Monoclinic In3Ga2AlN3As3 from first principles

In3Ga2AlN3As3 was derived from Ga5AlN3As3 (P31m; itself made from GaN by substitution) by replacing 60% of the Ga by In in an ordered pattern.

Method
r2SCAN: meta-GGA DFT (VASP), gave the structure
PBEsol: plane-wave DFT (VASP), relaxed for itself
PET-OMAD-S: machine-learned potential, relaxed for itself
BEEF-vdW: plane-wave DFT (VASP), relaxed for itself

Computing times, on virtual CPUs of a shared Intel Xeon server
Method | k-points | One run
r2SCAN (VASP) | 7×7×6 | 3.3 min on 12 CPUs
PBEsol (VASP) | 7×7×6 | 3.1 min on 4 CPUs
BEEF-vdW (VASP) | 7×7×6 | 3 min on 12 CPUs
SCAN (VASP) | 7×7×6 | 6.7 min on 6 CPUs
HSE06 (VASP) | 6×6×6 | 91 min on 16 CPUs
PET-OMAD-S | n/a | under 1 s on 1 CPU
One run is the wall time to compute the 12-atom cell from scratch, at fixed geometry with those k-points, plus any analysis of its bands, orbitals and charges, which differs between methods. HSE06 (VASP) takes its exact exchange from every second k-point along each axis.

BEEF-vdW is a GGA with nonlocal correlation for dispersion forces, fitted with surface chemistry in mind. The density of states is a broadened average over interpolated bands, and can be 20% or more from the value at the Fermi level itself.

Structure
Monoclinic, Cm (No. 8), with a = 6.452 Å, b = 11.199 Å, c = 6.215 Å, β = 90.2°
N 4b (0.352, 0.3515, 0.365), 2a (0.298, 0, 0.388)
Al 2a (0.999, 0, 0.445)
In 4b (0.001, 0.3329, 0.463), 2a (0.319, 0, 0.037)
Ga 4b (0.341, 0.3416, 0.051)
As 4b (0.011, 0.3220, 0.889), 2a (0.975, 0, 0.844)

Stability
At 0 K, PET-OMAD-S finds no imaginary vibration at the zone centre. Its r2SCAN energy of mixing from Ga5AlN3As3 and In5AlN3As3 in the P31m structure is −92 meV/atom.

Properties
Formation energy (eV/atom): r2SCAN gives −0.260, PBEsol gives −0.148, PET-OMAD-S gives −0.144
Volume per atom (Å³): r2SCAN gives 18.71, PBEsol gives 18.57, PET-OMAD-S gives 18.63, BEEF-vdW gives 19.67
Bulk modulus (GPa): PET-OMAD-S gives 88
Density of states within 0.4 eV of E_F (states/eV per atom): r2SCAN gives 0.11, PBEsol gives 0.15, BEEF-vdW gives 0.16

It has no band gap in r2SCAN. It has none in HSE06 either.